Cu2ZnSnSe2Te2 (C2)

The starting structure is a calculated one from the Open Quantum Materials Database.

We optimised the atoms and lattice with plane-wave r2SCAN in VASP, keeping the symmetry. We then ran the hybrid HSE06 (VASP) on the result. For comparison we relaxed it with PBEsol (VASP) and the machine-learned potential PET-MAD-S 1.6.

Computing times, on virtual CPUs of a shared Intel Xeon server
Method | k-points | One run
r2SCAN (VASP) | 8×8×8 | not given
r2SCAN (GPAW) | 8×8×8 | 8.1 min on 8 CPUs
PBEsol (VASP) | 8×8×8 | not given
HSE06 (VASP) | 4×4×4 | not given
PET-MAD-S 1.6 | n/a | under 1 s on 1 CPU
One run is the wall time to compute the 8-atom cell from scratch, at fixed geometry with those k-points, plus any analysis of its bands, orbitals and charges, which differs between methods.

Spin-orbit coupling is left out of the properties listed below, though the crystal holds Te. The density of states is a broadened average over interpolated bands, and can be 20% or more from the value at the Fermi level itself.

The crystal is monoclinic, C2 (No. 5), with a = 13.200 Å, b = 5.912 Å, c = 5.900 Å, β = 116.3°. Its sites are Cu 4c (0.2498, 0.002, 0.276); Zn 2a (0, 0.520, 0); Se 4c (0.3671, 0.241, 0.628); Sn 2b (0, 0.979, 1/2); Te 4c (0.3618, 0.760, 0.104).

Property | Method and value
Band gap (eV) | r2SCAN gives 0.06, HSE06 gives 0.58, PBEsol gives 0.00
Formation energy (eV/atom) | r2SCAN gives −0.366, PBEsol gives −0.262, PET-MAD-S 1.6 gives −0.376
Volume per atom (Å³) | r2SCAN gives 25.79, PBEsol gives 25.26, PET-MAD-S 1.6 gives 25.85
Bulk modulus (GPa) | PET-MAD-S 1.6 gives 54
Density of states at E_F (states/eV per atom) | PBEsol gives 0.08

The r2SCAN gap is so narrow that the bands may be crossed or inverted.

At 0 K, PET-MAD-S 1.6 finds no imaginary vibration in a supercell of 64 atoms.